Relaxed structures: Si2CGe

Films of Si2CGe with (11-20) faces were cut to different thicknesses. Each has the bulk's composition, and bare surfaces. Indices refer to the conventional cell of the ordered crystal (P3m1). The in-plane lattice was held at the bulk's, and all atoms relaxed.

The (11-20) surface of Si2CGe (P3m1), 8.5 Å film, relaxed in PBEsol (GPAW):
20
Lattice="5.9562 0 0 0 5.9259 0 0 0 19.838" pbc="T T F"
Ge 0.809 1.33 5.752
Si 5.64 5.346 6.658
C 3.853 5.147 6.98
Si 2.836 0.731 7.12
Si 5.661 1.713 7.993
Ge 0.852 3.813 8.001
C 3.768 1.978 8.293
Si 3.272 3.913 8.279
Ge 0.829 0.869 9.919
Si 3.284 0.913 9.919
Si 5.723 4.697 9.919
C 3.789 4.836 9.919
C 3.768 1.978 11.545
Si 3.272 3.913 11.559
Si 5.661 1.713 11.845
Ge 0.852 3.813 11.837
Si 2.836 0.731 12.719
C 3.853 5.147 12.858
Si 5.64 5.346 13.18
Ge 0.809 1.33 14.086

The (11-20) surface of Si2CGe (P3m1), 10.3 Å film, relaxed in PBEsol (GPAW):
24
Lattice="5.9562 0 0 0 5.9259 0 0 0 21.5476" pbc="T T F"
Ge 0.786 1.277 5.628
Si 5.62 5.358 6.692
Si 2.785 0.75 7.147
C 3.842 5.168 7.069
Si 5.628 1.761 7.843
Ge 0.838 3.842 8.078
C 3.764 1.999 8.303
Si 3.266 3.926 8.356
Ge 0.863 0.902 9.688
Si 3.285 0.936 9.927
Si 5.73 4.76 9.969
C 3.796 4.875 10.014
C 3.796 1.912 11.533
Si 5.73 1.797 11.579
Si 3.285 3.899 11.621
Ge 0.863 3.865 11.859
Si 3.266 0.963 13.192
C 3.764 4.962 13.245
Ge 0.838 0.879 13.47
Si 5.628 4.724 13.704
Si 2.785 3.712 14.4
C 3.842 2.205 14.479
Si 5.62 2.395 14.856
Ge 0.786 4.24 15.92
